Relaxed structures from a DFT study of Ru on Al's site in LaAlO3 (R-3c)

They can include metastable forms and reference structures, such as a clean host or a free molecule. Learned potentials proposed many of the starting structures, and made any amorphous part.

A periodic cell (Al39La40O120Ru, charge +3, atomic moments summing to 1.9 μB), relaxed in r2SCAN:
200
Lattice="-2.6844 -4.6495 13.1107 8.0532 7.7492 8.7405 -13.4219 1.5498 4.3702" pbc="T T T"
Ru 0 0 0
La -5.381 -0.003 3.291
O -2.848 -0.012 3.287
O -1.264 2.176 3.255
O 1.413 2.467 3.28
La -0.005 0 3.364
Al -2.688 1.547 4.372
Al -8.051 1.553 4.369
O -9.491 0.903 5.449
O -2.525 3.103 5.45
La -2.695 -1.551 5.475
O -6.795 0.647 5.469
O -1.415 0.642 5.461
O -4.104 0.913 5.468
O 1.262 0.902 5.458
O -7.92 3.102 5.467
La -5.367 3.099 5.467
La -0.003 3.11 5.474
O 2.833 3.098 5.461
Al -10.703 -0.02 6.583
Al -5.369 0.001 6.556
Al 0 0 6.57
Al -2.685 4.649 6.556
Al 2.671 4.64 6.55
O -6.631 -0.91 7.649
O -3.946 -0.646 7.645
La -2.689 1.55 7.642
O -10.903 1.553 7.627
O -9.326 3.749 7.64
O -3.953 3.736 7.634
O 1.408 3.749 7.643
O 4.091 3.993 7.649
La 5.281 6.155 7.624
O -1.264 -0.91 7.656
O -9.305 -0.635 7.654
La -8.037 1.548 7.657
O -5.522 1.545 7.652
O -0.15 1.548 7.65
O -6.638 4 7.652
O -1.272 4.002 7.651
Al -8.053 -1.55 8.741
Al -2.684 -1.548 8.743
Al -10.742 3.102 8.739
Al -5.364 3.096 8.736
Al 0 3.099 8.739
O -4.11 -2.193 9.831
O -13.276 0.005 9.828
La -10.73 -0.001 9.844
O -7.896 -0.001 9.835
La -5.374 0.008 9.823
O -2.535 -0.003 9.843
La 0.012 0.019 9.828
O -9.47 2.192 9.821
O -4.096 2.192 9.824
O 1.275 2.202 9.828
O -1.41 2.45 9.835
O -6.781 2.454 9.839
La -8.056 4.637 9.828
O -5.199 4.641 9.822
La -2.674 4.639 9.816
O 0.144 4.647 9.833
La 2.671 4.637 9.842
O -1.418 6.849 9.84
O 3.948 6.838 9.84
O 1.267 7.097 9.825
O -1.425 -2.466 9.853
O 6.591 7.161 9.852
Al -5.404 -3.079 10.899
Al -8.055 1.549 10.926
Al 2.684 1.55 10.926
Al -2.684 1.567 10.919
Al -5.369 6.157 10.896
Al 0.014 6.192 10.919
Al 5.331 6.177 10.955
O -3.931 -3.678 12.009
O -10.886 -1.553 12.024
O -0.165 -1.568 12.035
La -13.411 -1.548 12.008
La -8.066 -1.541 12.01
O -5.523 -1.547 12.01
La -2.671 -1.451 11.995
O -9.323 0.642 12.01
O 1.406 0.636 12.004
O -3.959 0.663 12.017
O -12.001 0.905 12.013
O -6.641 0.906 12.027
O -1.28 0.897 12.023
La -10.734 3.098 12.021
O -8.211 3.094 12.022
La -5.372 3.082 12.009
O -2.834 3.112 12.009
La 0.001 3.098 12.024
O 2.526 3.089 12.028
O -6.637 5.282 12.005
O -1.275 5.313 12.016
O 4.098 5.271 12.021
O 1.416 5.546 12.017
O -3.964 5.574 12.033
O -5.592 7.732 12.01
La -2.607 7.693 11.984
O -0.133 7.749 12.014
Al -10.735 0.007 13.109
Al -5.372 0.001 13.111
Al 0.001 0.007 13.114
Al -8.055 4.643 13.108
Al -2.681 4.648 13.111
Al 2.682 4.643 13.113
La -10.725 -3.096 14.191
O -7.92 -3.1 14.208
O -2.461 -3.082 14.212
La -5.446 -3.043 14.238
O -9.469 -0.897 14.204
O -4.089 -0.924 14.189
O -6.779 -0.664 14.206
O -12.151 -0.621 14.201
O -1.417 -0.632 14.217
O -5.22 1.538 14.213
O -10.579 1.56 14.194
La -8.054 1.551 14.198
La -2.682 1.568 14.213
O 0.158 1.556 14.2
La 2.681 1.551 14.202
O -1.413 3.743 14.195
O 3.948 3.744 14.209
O -6.774 3.753 14.199
O -9.46 4.014 14.218
O -4.095 3.986 14.204
O 1.27 4.008 14.212
La -5.382 6.1 14.228
O -7.888 6.218 14.187
O -2.53 6.197 14.212
La 0.012 6.191 14.211
O 2.833 6.203 14.198
O -4.123 8.327 14.213
Al -13.384 -1.528 15.267
Al -8.067 -1.543 15.303
Al -2.684 -1.507 15.325
Al -5.37 3.082 15.303
Al 0.001 3.101 15.296
O -14.644 -2.511 16.37
O -9.321 -2.448 16.397
O -12.001 -2.188 16.382
O -6.635 -2.199 16.382
La -10.725 0.013 16.381
O -8.197 0.002 16.389
La -5.38 0.01 16.406
O -2.855 0.009 16.4
La 0.002 0.014 16.394
O -6.644 2.2 16.387
O -1.272 2.195 16.383
O -9.329 2.447 16.394
O -3.958 2.458 16.398
O 1.417 2.458 16.401
La -8.066 4.631 16.394
La -2.68 4.641 16.399
O 5.223 4.645 16.394
O -5.518 4.653 16.379
O -0.157 4.651 16.387
La 2.677 4.651 16.378
O -3.943 6.842 16.39
O -6.628 7.116 16.369
Al 2.689 1.547 17.483
Al -8.053 1.55 17.483
Al -2.69 1.553 17.485
Al -5.369 6.198 17.479
La -13.334 -1.505 18.599
O -6.781 0.647 18.571
O -1.416 0.649 18.57
O -12.145 0.656 18.573
O -9.462 0.901 18.579
O -4.1 0.913 18.588
O 1.272 0.901 18.582
O -7.904 3.101 18.572
La -5.365 3.1 18.579
O -2.531 3.104 18.57
La -0.016 3.101 18.565
O 2.85 3.097 18.595
O -4.108 5.295 18.577
O 1.252 5.284 18.568
O -6.79 5.56 18.566
O -1.423 5.56 18.572
Al -10.724 0.01 19.672
Al -8.053 4.65 19.652
Al -2.685 4.649 19.666
La -8.05 1.54 20.749
O -5.529 1.547 20.772
O -0.133 1.548 20.755
O -10.887 1.552 20.761
La -2.687 1.55 20.755
O -9.315 3.748 20.764
O -3.949 3.737 20.755
O 1.438 3.746 20.773
O -6.638 4.008 20.76
O -1.259 4.003 20.753
Al -5.365 3.102 21.85
Al -0.003 3.097 21.853
O -9.466 2.183 22.942
La -8.047 4.65 22.857
O -5.206 4.662 22.935
O -6.789 2.474 22.967

A periodic cell (Al39La40O120Ru, atomic moments summing to 1 μB), relaxed in r2SCAN:
200
Lattice="-2.6844 -4.6495 13.1107 8.0532 7.7492 8.7405 -13.4219 1.5498 4.3702" pbc="T T T"
Ru 0 0 0
La -5.375 0.002 3.284
O -2.881 -0.016 3.316
La -0.005 0.014 3.271
O -1.27 2.182 3.273
O 1.424 2.51 3.324
Al -8.051 1.553 4.37
Al -2.69 1.551 4.376
La -2.683 -1.549 5.47
O -6.795 0.635 5.467
O -1.422 0.639 5.463
O -9.48 0.916 5.456
O -4.112 0.936 5.478
O 1.262 0.913 5.465
O -7.888 3.1 5.466
La -5.37 3.102 5.463
O -2.517 3.106 5.458
La 0 3.099 5.468
O 2.86 3.093 5.48
Al -5.367 0.002 6.557
Al -0.001 0 6.554
Al -2.684 4.65 6.555
Al 2.684 4.646 6.557
O -6.623 -0.923 7.648
O -1.26 -0.917 7.648
O -3.938 -0.63 7.641
La -2.683 1.548 7.645
O -0.16 1.549 7.649
O -10.913 1.559 7.639
La -8.051 1.557 7.649
O -9.321 3.738 7.642
O -3.949 3.725 7.633
O 1.417 3.737 7.645
La 5.353 6.186 7.647
O -9.299 -0.618 7.656
O -5.54 1.548 7.655
O -6.635 4.016 7.653
O -1.266 4.012 7.653
O 4.102 4.015 7.657
Al -8.053 -1.55 8.741
Al -2.686 -1.55 8.743
Al -10.74 3.105 8.744
Al -5.366 3.098 8.738
Al 0.001 3.099 8.74
O -1.427 -2.467 9.839
O -4.128 -2.17 9.814
O -13.265 0.004 9.826
La -10.747 0.001 9.834
O -7.878 -0.003 9.838
La -5.37 0.005 9.829
O -2.521 0 9.837
La -0.003 0.01 9.83
O -9.474 2.175 9.822
O -4.101 2.181 9.825
O 1.266 2.189 9.83
O -6.789 2.468 9.841
O -1.417 2.462 9.834
La -8.061 4.637 9.83
O -5.18 4.637 9.819
La -2.675 4.645 9.826
O 0.161 4.649 9.831
La 2.679 4.642 9.831
O -1.421 6.834 9.834
O 3.92 6.823 9.85
O 1.255 7.117 9.829
O 6.542 7.154 9.902
Al -5.396 -3.081 10.906
Al -8.058 1.547 10.927
Al 2.685 1.55 10.925
Al -2.682 1.554 10.923
Al -5.373 6.155 10.896
Al 0.006 6.197 10.922
Al 5.338 6.184 10.949
O -3.977 -3.617 11.994
O -10.906 -1.557 12.026
O -0.171 -1.551 12.03
La -8.063 -1.545 12.014
O -5.566 -1.522 12
La -2.677 -1.513 12.032
O -9.322 0.623 12.01
O -3.952 0.644 12.016
O 1.42 0.63 12.006
O -11.999 0.913 12.012
O -6.639 0.93 12.03
O -1.263 0.915 12.021
La -10.743 3.1 12.018
O -8.246 3.084 12.026
La -5.366 3.085 12.014
O -2.843 3.098 12.014
La 0.001 3.099 12.021
O 2.516 3.092 12.027
O -6.643 5.221 11.983
O -1.259 5.286 12.012
O 4.108 5.259 12.018
O -3.943 5.552 12.023
O 1.425 5.56 12.016
O -5.631 7.632 11.962
La -2.662 7.716 12.008
O -0.158 7.747 12.018
Al -10.74 0.003 13.109
Al -5.378 0.008 13.111
Al 0.006 0.011 13.115
Al -8.059 4.638 13.106
Al -2.675 4.641 13.11
Al 2.687 4.647 13.112
O -7.895 -3.097 14.203
La -5.391 -3.067 14.213
O -9.478 -0.911 14.205
O -4.109 -0.902 14.198
O -12.161 -0.609 14.203
O -6.793 -0.636 14.209
O -1.41 -0.571 14.238
La 2.692 1.55 14.204
O -10.568 1.557 14.195
La -8.054 1.551 14.2
O -5.21 1.551 14.207
La -2.686 1.564 14.207
O 0.194 1.565 14.195
O -6.79 3.734 14.201
O -1.414 3.72 14.191
O 3.946 3.736 14.208
O -9.473 4.019 14.215
O -4.101 4.005 14.206
O 1.269 4.026 14.211
O -7.883 6.201 14.19
La -5.377 6.162 14.189
O -2.487 6.172 14.221
La 0.01 6.195 14.206
O 2.853 6.207 14.195
O -4.075 8.266 14.227
O -2.422 -2.982 14.259
Al -13.391 -1.535 15.272
Al -8.058 -1.547 15.299
Al -2.68 -1.505 15.325
Al -5.371 3.096 15.298
Al 0.005 3.102 15.294
Al -2.657 7.73 15.315
O -14.595 -2.505 16.319
O -9.308 -2.467 16.392
O -11.973 -2.173 16.372
O -6.632 -2.185 16.387
La -10.732 0.007 16.39
O -8.214 0.001 16.39
La -5.379 0.005 16.395
O -2.872 0.012 16.402
La 0.007 0.01 16.39
O -6.635 2.188 16.388
O -1.263 2.181 16.38
O -9.318 2.461 16.391
O -3.952 2.468 16.396
O 1.421 2.474 16.399
La -8.049 4.639 16.391
O -5.531 4.649 16.385
La -2.683 4.646 16.392
La 2.693 4.649 16.386
O 5.212 4.646 16.395
O -0.174 4.653 16.382
O -3.925 6.82 16.407
O -6.626 7.117 16.383
Al 2.687 1.545 17.477
Al -8.053 1.55 17.482
Al -2.687 1.552 17.483
Al -5.368 6.199 17.478
La -13.406 -1.536 18.574
O -12.154 0.635 18.565
O -6.787 0.638 18.569
O -1.417 0.635 18.568
O -9.469 0.913 18.576
O -4.104 0.924 18.588
O 1.267 0.911 18.579
O -7.892 3.101 18.572
La -5.368 3.1 18.578
O -2.513 3.101 18.566
La -0.003 3.092 18.572
O 2.86 3.09 18.582
O -4.115 5.28 18.58
O 1.246 5.267 18.564
O -6.793 5.566 18.573
O -1.431 5.573 18.573
Al -10.737 0.004 19.664
Al -8.052 4.65 19.667
Al -2.686 4.647 19.664
O -10.913 1.556 20.741
O -3.941 3.713 20.743
O -5.535 1.543 20.764
La -2.683 1.548 20.758
O -0.164 1.549 20.755
La -8.052 1.552 20.754
O -9.315 3.736 20.756
O 1.428 3.734 20.765
O -6.631 4.011 20.758
O -1.258 4.014 20.754
La -5.371 6.197 20.753
Al -5.363 3.099 21.846
Al -0.001 3.097 21.852
O -9.477 2.138 22.897
O -6.783 2.468 22.948
La -8.049 4.635 22.949
La -2.678 4.647 22.937
O -5.172 4.665 22.905

A periodic cell (Al39La40O120Ru, charge +2, atomic moments summing to 2.8 μB), relaxed in r2SCAN:
200
Lattice="-2.6844 -4.6495 13.1107 8.0532 7.7492 8.7405 -13.4219 1.5498 4.3702" pbc="T T T"
Ru 0 0 0
La -5.382 -0.002 3.287
O -2.853 -0.013 3.286
O -1.259 2.168 3.252
O 1.415 2.469 3.28
La -0.001 -0.003 3.369
Al -2.688 1.547 4.37
Al -8.05 1.553 4.369
O -2.519 3.102 5.448
La -2.694 -1.553 5.476
O -6.796 0.643 5.468
O -1.418 0.637 5.46
O -9.493 0.91 5.451
O -4.107 0.917 5.465
O 1.259 0.909 5.458
O -7.913 3.103 5.465
La -5.37 3.1 5.464
La -0.004 3.106 5.477
O 2.84 3.099 5.458
Al 2.67 4.64 6.55
Al -10.702 -0.02 6.583
Al -5.368 0.002 6.556
Al 0 0.001 6.569
Al -2.684 4.65 6.555
O -6.628 -0.914 7.649
O -3.942 -0.641 7.644
O -10.911 1.551 7.63
La -2.688 1.552 7.643
O -9.321 3.741 7.638
O -3.949 3.731 7.634
O 1.412 3.741 7.641
O 4.095 3.998 7.646
La 5.278 6.161 7.618
O -1.261 -0.916 7.654
O -9.303 -0.631 7.654
O -5.527 1.547 7.652
O -0.159 1.548 7.652
La -8.036 1.551 7.657
O -6.633 4.007 7.65
O -1.268 4.008 7.65
Al -8.053 -1.55 8.741
Al -2.685 -1.548 8.742
Al -10.741 3.102 8.739
Al -5.363 3.098 8.736
Al 0.001 3.1 8.739
O -4.114 -2.186 9.833
O -13.268 0.006 9.827
La -10.732 -0.001 9.845
O -7.892 -0.001 9.835
La -5.374 0.008 9.824
O -2.528 -0.001 9.841
La 0.008 0.021 9.827
O -9.472 2.189 9.823
O -4.098 2.19 9.824
O 1.272 2.197 9.828
O -6.784 2.46 9.838
O -1.414 2.458 9.835
La -8.057 4.639 9.825
O -5.193 4.644 9.821
La -2.67 4.639 9.818
O 0.153 4.649 9.831
La 2.671 4.636 9.837
O -1.419 6.846 9.84
O 3.946 6.834 9.839
O 1.265 7.105 9.826
O -1.428 -2.47 9.853
O 6.59 7.167 9.854
Al -5.404 -3.079 10.898
Al -8.055 1.549 10.927
Al -2.684 1.567 10.919
Al 2.685 1.55 10.926
Al -5.368 6.158 10.897
Al 0.014 6.192 10.919
Al 5.332 6.177 10.954
O -3.93 -3.674 12.007
O -10.892 -1.553 12.024
O -0.172 -1.571 12.037
La -13.413 -1.545 12.007
La -8.066 -1.54 12.012
O -5.531 -1.549 12.012
La -2.674 -1.452 11.99
O -9.321 0.638 12.011
O 1.409 0.63 12.005
O -3.956 0.655 12.015
O -12 0.911 12.014
O -6.638 0.911 12.027
O -1.278 0.899 12.022
La -10.737 3.102 12.018
O -8.216 3.095 12.022
La -5.368 3.083 12.01
O -2.841 3.111 12.011
La -0.001 3.099 12.02
O 2.519 3.089 12.027
O -6.633 5.277 12.004
O -1.272 5.307 12.014
O 4.102 5.265 12.019
O -3.961 5.578 12.033
O 1.42 5.55 12.016
O -5.598 7.73 12.013
La -2.604 7.691 11.989
O -0.14 7.748 12.016
Al -10.736 0.007 13.11
Al -5.372 0.002 13.111
Al 0.001 0.006 13.114
Al -8.054 4.644 13.107
Al -2.681 4.649 13.111
Al 2.683 4.643 13.112
La -10.724 -3.098 14.194
O -7.913 -3.098 14.205
O -2.454 -3.08 14.209
La -5.449 -3.042 14.233
O -9.473 -0.9 14.206
O -4.092 -0.928 14.189
O -6.781 -0.657 14.207
O -12.155 -0.615 14.203
O -1.42 -0.627 14.218
O -5.212 1.54 14.21
La 2.682 1.549 14.203
O -10.573 1.561 14.194
La -8.052 1.551 14.202
La -2.685 1.568 14.21
O 0.163 1.555 14.199
O -1.415 3.739 14.195
O 3.947 3.739 14.207
O -6.775 3.751 14.199
O -9.462 4.019 14.216
O -4.097 3.995 14.207
O 1.268 4.013 14.211
La -5.38 6.102 14.231
O -7.881 6.221 14.184
O -2.522 6.199 14.21
La 0.013 6.189 14.21
O 2.839 6.203 14.198
O -4.123 8.324 14.215
Al -13.385 -1.527 15.268
Al -8.067 -1.542 15.303
Al -2.685 -1.508 15.324
Al -5.369 3.083 15.303
Al 0.001 3.101 15.295
O -14.642 -2.517 16.368
O -9.318 -2.456 16.395
O -11.999 -2.185 16.382
O -6.633 -2.196 16.381
La -10.724 0.014 16.385
O -8.207 0.001 16.39
La -5.382 0.011 16.403
O -2.86 0.006 16.401
La 0.005 0.011 16.396
O -6.639 2.192 16.386
O -1.269 2.19 16.384
O -9.325 2.453 16.394
O -3.954 2.46 16.397
O 1.419 2.461 16.399
La -8.061 4.629 16.395
La -2.68 4.642 16.398
O 5.215 4.643 16.395
O -5.525 4.652 16.381
O -0.162 4.651 16.386
La 2.679 4.651 16.377
O -3.939 6.836 16.389
O -6.626 7.12 16.369
Al -8.053 1.55 17.482
Al 2.688 1.548 17.482
Al -2.69 1.552 17.485
Al -5.368 6.198 17.48
La -13.331 -1.511 18.602
O -6.785 0.642 18.571
O -1.419 0.644 18.571
O -12.148 0.652 18.575
O -9.465 0.91 18.581
O -4.104 0.919 18.587
O 1.269 0.909 18.583
O -7.895 3.102 18.57
La -5.366 3.098 18.579
O -2.527 3.104 18.569
La -0.017 3.1 18.565
O 2.858 3.099 18.592
O -4.111 5.291 18.578
O 1.25 5.281 18.568
O -6.792 5.566 18.567
O -1.425 5.564 18.572
Al -10.724 0.01 19.672
Al -8.053 4.649 19.652
Al -2.685 4.648 19.665
La -8.048 1.545 20.744
O -5.534 1.548 20.773
La -2.684 1.55 20.756
O -0.14 1.547 20.757
O -10.893 1.551 20.763
O -9.312 3.741 20.764
O -3.946 3.733 20.756
O 1.44 3.74 20.771
O -6.635 4.014 20.761
O -1.257 4.007 20.753
Al -5.365 3.103 21.851
Al -0.003 3.097 21.852
O -9.468 2.181 22.942
La -8.052 4.652 22.854
O -5.2 4.663 22.935
O -6.793 2.482 22.969

A periodic cell (Al15La16O48Ru, charge +3, net moment 2 μB), relaxed in HSE06:
80
Lattice="-5.3688 3.0997 8.7405 -5.3688 -3.0997 -8.7405 0 -6.1993 8.7405" pbc="T T T"
La -5.372 -3.083 -5.363
Al -2.685 -1.55 -4.369
O -5.226 -4.64 -3.288
O -6.771 -2.434 -3.277
O -4.089 -2.2 -3.263
Al -5.368 -3.1 -2.188
La -5.352 -6.071 -1.119
O -6.666 -3.976 -1.114
O -3.979 -3.791 -1.097
La -7.956 -1.627 -1.13
O -5.481 -1.562 -1.082
La -2.794 -1.601 -1.129
Al -2.685 -4.65 0.001
Al -5.37 0 0.001
Ru -0.001 0.001 0.001
O -2.506 -3.044 1.041
O -5.115 -7.756 1.088
O -6.757 -5.574 1.061
O -4.087 -5.264 1.134
O -7.895 -3.095 1.099
La -5.37 -3.101 1.122
O -9.534 -0.954 1.064
O -4.102 -0.891 1.114
O -6.826 -0.64 1.074
O -1.411 -0.529 1.119
Al -5.37 -6.155 2.217
Al -8.009 -1.573 2.221
Al -2.727 -1.575 2.219
O -6.644 -7.135 3.231
O -1.25 -2.178 3.239
O -8.243 0 3.249
O -3.965 -6.826 3.306
La -2.695 -4.654 3.29
La -8.047 -4.64 3.289
O -5.569 -4.65 3.298
O -9.312 -2.464 3.273
O -3.949 -2.507 3.265
O -6.615 -2.173 3.286
La -5.357 -0.009 3.293
O -2.853 -0.027 3.31
Al -5.37 -3.1 4.371
Al -0.001 -3.1 4.371
Al -2.685 1.55 4.371
O -7.886 -6.172 5.432
La -5.382 -6.195 5.449
O -5.17 -1.55 5.446
O -6.774 0.627 5.436
O -2.496 -6.2 5.493
O -9.488 -4.021 5.503
O -4.125 -4.028 5.457
O -6.79 -3.694 5.478
O -1.428 -3.734 5.469
La -2.693 -1.56 5.452
La -8.042 -1.545 5.452
O -4.096 0.937 5.511
Al -8.013 -4.625 6.524
Al -2.73 -4.627 6.522
Al -5.37 -0.045 6.525
O -9.328 -5.672 7.623
O -6.637 -5.308 7.628
La -5.371 -3.095 7.622
O -2.845 -3.105 7.644
O -6.653 -0.935 7.608
O -3.914 -5.558 7.668
O -1.206 -5.247 7.679
O -8.234 -3.156 7.701
O -3.982 -0.624 7.682
O -5.624 1.557 7.655
Al -2.685 -1.55 8.741
O -5.258 -4.638 9.825
O -6.761 -2.41 9.84
La -7.946 -4.599 9.871
La -2.781 -4.573 9.873
O -4.072 -2.225 9.856
La -5.388 -0.133 9.861
Al -5.372 -3.1 10.93
O -6.65 -4.001 12.005
O -3.969 -3.767 12.02
O -5.513 -1.56 12.03
La -5.367 -3.114 14.106

A periodic cell (Al15La16O48Ru, charge +2, net moment 3 μB), relaxed in HSE06:
80
Lattice="-5.3688 3.0997 8.7405 -5.3688 -3.0997 -8.7405 0 -6.1993 8.7405" pbc="T T T"
La -5.368 -3.097 -5.386
Al -2.685 -1.55 -4.37
O -5.209 -4.638 -3.29
O -6.776 -2.442 -3.279
O -4.093 -2.185 -3.258
Al -5.369 -3.1 -2.188
La -5.359 -6.103 -1.12
O -6.659 -3.994 -1.115
O -3.972 -3.775 -1.093
La -7.977 -1.609 -1.114
O -5.501 -1.564 -1.081
La -2.779 -1.587 -1.112
Al -2.685 -4.65 0.001
Al -5.37 0 0.001
Ru -0.001 0 0.001
O -2.497 -3.053 1.046
O -5.107 -7.736 1.078
O -6.763 -5.582 1.061
O -4.092 -5.25 1.136
O -7.871 -3.103 1.1
La -5.369 -3.095 1.116
O -9.512 -0.983 1.094
O -4.117 -0.904 1.115
O -6.817 -0.627 1.083
O -1.454 -0.536 1.128
Al -5.369 -6.164 2.21
Al -8.022 -1.569 2.211
Al -2.716 -1.567 2.21
O -6.638 -7.15 3.228
O -3.961 -6.823 3.302
O -5.577 -4.654 3.298
La -2.687 -4.655 3.29
La -8.055 -4.644 3.288
O -9.304 -2.484 3.278
O -3.944 -2.514 3.263
O -6.614 -2.168 3.286
O -1.25 -2.179 3.251
O -8.244 -0.003 3.263
La -5.364 -0.004 3.285
O -2.872 -0.03 3.318
Al -5.37 -3.1 4.371
Al -0.001 -3.099 4.371
Al -2.685 1.55 4.371
O -7.867 -6.17 5.424
O -5.161 -1.546 5.445
O -6.778 0.623 5.441
La -5.376 -6.196 5.456
O -2.494 -6.197 5.48
O -9.488 -4.02 5.49
O -4.126 -4.031 5.457
O -6.794 -3.685 5.481
O -1.435 -3.718 5.463
La -2.679 -1.558 5.455
La -8.052 -1.543 5.452
O -4.1 0.948 5.514
Al -8.023 -4.632 6.532
Al -2.717 -4.631 6.531
Al -5.371 -0.036 6.532
O -9.286 -5.663 7.614
O -6.622 -5.294 7.627
O -1.227 -5.218 7.648
La -5.372 -3.102 7.629
O -2.87 -3.098 7.642
O -6.648 -0.95 7.605
O -3.923 -5.573 7.659
O -8.244 -3.147 7.696
O -3.976 -0.618 7.681
O -5.632 1.536 7.664
Al -2.685 -1.55 8.741
O -5.238 -4.636 9.823
O -6.768 -2.426 9.837
La -7.962 -4.615 9.855
La -2.762 -4.589 9.855
O -4.08 -2.204 9.859
La -5.384 -0.097 9.86
Al -5.37 -3.1 10.93
O -6.647 -4.014 12.001
O -3.963 -3.758 12.021
O -5.528 -1.562 12.032
La -5.368 -3.103 14.128

A periodic cell (Al15La16O48Ru, charge +1, net moment 2 μB), relaxed in HSE06:
80
Lattice="-5.3688 3.0997 8.7405 -5.3688 -3.0997 -8.7405 0 -6.1993 8.7405" pbc="T T T"
La -5.384 -3.093 -5.428
Al -2.685 -1.55 -4.369
O -5.203 -4.637 -3.291
O -6.78 -2.452 -3.28
O -4.094 -2.178 -3.256
Al -5.367 -3.099 -2.188
La -5.352 -6.125 -1.099
O -6.648 -4.012 -1.115
O -3.964 -3.761 -1.093
La -8 -1.591 -1.115
O -5.52 -1.562 -1.081
La -2.742 -1.578 -1.1
Al -2.685 -4.65 0.001
Al -5.37 0 0.001
Ru -0.001 0 0.001
O -2.487 -3.061 1.047
O -5.079 -7.678 1.095
O -6.776 -5.58 1.067
O -4.092 -5.222 1.143
O -7.866 -3.099 1.096
La -5.374 -3.101 1.112
O -9.51 -0.986 1.093
O -4.14 -0.923 1.12
O -6.825 -0.615 1.08
O -1.498 -0.53 1.178
Al -5.366 -6.17 2.205
Al -8.033 -1.563 2.203
Al -2.712 -1.56 2.206
O -6.642 -7.154 3.232
O -3.955 -6.799 3.322
O -5.591 -4.654 3.299
La -2.683 -4.654 3.29
La -8.059 -4.644 3.284
O -9.305 -2.487 3.275
O -3.942 -2.523 3.259
O -6.615 -2.156 3.284
O -1.254 -2.183 3.264
O -8.265 0.003 3.256
La -5.37 0.005 3.286
O -2.896 -0.034 3.338
Al -5.369 -3.1 4.371
Al -0.001 -3.1 4.371
Al -2.685 1.55 4.371
O -7.844 -6.166 5.405
O -5.149 -1.545 5.443
O -6.784 0.599 5.42
La -5.37 -6.204 5.456
O -2.475 -6.202 5.486
O -9.486 -4.017 5.479
O -4.124 -4.044 5.458
O -6.798 -3.677 5.483
O -1.435 -3.713 5.468
La -2.682 -1.555 5.458
La -8.057 -1.546 5.452
O -4.098 0.955 5.51
Al -8.027 -4.639 6.536
Al -2.706 -4.637 6.54
Al -5.373 -0.029 6.537
O -9.241 -5.67 7.564
O -6.599 -5.277 7.622
O -1.229 -5.213 7.649
La -5.364 -3.1 7.629
O -2.873 -3.101 7.647
O -6.647 -0.979 7.599
O -5.66 1.478 7.647
O -3.914 -5.586 7.662
O -8.252 -3.139 7.695
O -3.963 -0.62 7.675
Al -2.685 -1.55 8.742
La -7.995 -4.621 9.842
O -5.218 -4.638 9.823
O -6.775 -2.439 9.835
La -5.385 -0.075 9.842
La -2.739 -4.61 9.858
O -4.091 -2.189 9.857
Al -5.372 -3.101 10.931
O -6.645 -4.022 11.998
O -3.96 -3.748 12.022
O -5.537 -1.563 12.033
La -5.357 -3.106 14.171

A periodic cell (Al15La16O48Ru, net moment 1 μB), relaxed in HSE06:
80
Lattice="-5.3688 3.0997 8.7405 -5.3688 -3.0997 -8.7405 0 -6.1993 8.7405" pbc="T T T"
La -5.38 -3.092 -5.481
Al -2.687 -1.554 -4.371
O -5.201 -4.643 -3.29
O -6.779 -2.458 -3.287
O -4.094 -2.179 -3.257
Al -5.367 -3.102 -2.192
La -5.369 -6.164 -1.082
O -6.645 -4.021 -1.117
O -3.96 -3.75 -1.09
La -8.027 -1.591 -1.095
O -5.542 -1.562 -1.087
La -2.712 -1.568 -1.093
Al -2.687 -4.654 -0.001
Al -5.371 -0.004 -0.001
Ru -0.002 -0.005 -0.001
O -2.471 -3.065 1.042
O -5.063 -7.643 1.141
O -6.783 -5.588 1.058
O -7.836 -3.126 1.112
La -5.37 -3.097 1.102
O -9.468 -1.062 1.109
O -4.144 -0.935 1.115
O -6.818 -0.615 1.08
O -4.093 -5.2 1.153
O -1.518 -0.545 1.172
Al -5.366 -6.166 2.208
Al -8.036 -1.57 2.202
Al -2.71 -1.564 2.201
O -6.647 -7.155 3.235
O -3.956 -6.778 3.346
La -8.073 -4.662 3.283
La -2.669 -4.661 3.285
O -5.613 -4.649 3.293
O -9.285 -2.507 3.3
O -3.932 -2.538 3.257
O -1.241 -2.175 3.253
O -6.607 -2.141 3.289
O -8.275 0.008 3.252
La -5.372 0.011 3.279
O -2.904 -0.037 3.332
Al -5.371 -3.103 4.37
Al -0.002 -3.104 4.37
Al -2.687 1.546 4.37
O -7.838 -6.171 5.407
O -1.458 -3.7 5.44
O -5.129 -1.558 5.446
O -6.786 0.57 5.393
La -5.37 -6.22 5.461
O -2.468 -6.216 5.488
O -4.135 -4.067 5.45
O -9.501 -4.033 5.486
O -6.809 -3.67 5.482
La -8.072 -1.546 5.454
La -2.67 -1.544 5.456
O -4.096 0.949 5.504
Al -8.032 -4.644 6.538
Al -2.707 -4.637 6.537
Al -5.376 -0.041 6.531
O -9.225 -5.663 7.567
O -6.597 -5.272 7.623
O -1.274 -5.146 7.631
La -5.372 -3.109 7.636
O -2.906 -3.082 7.627
O -6.649 -1.008 7.587
O -5.679 1.436 7.598
O -3.924 -5.592 7.659
O -8.271 -3.143 7.698
O -3.959 -0.62 7.682
Al -2.687 -1.554 8.74
La -8.03 -4.641 9.832
O -5.201 -4.645 9.826
La -2.716 -4.617 9.835
O -6.783 -2.458 9.83
La -5.372 -0.044 9.821
O -4.097 -2.186 9.857
Al -5.375 -3.105 10.932
O -6.648 -4.028 11.996
O -3.963 -3.749 12.027
O -5.542 -1.564 12.03
La -5.363 -3.116 14.221
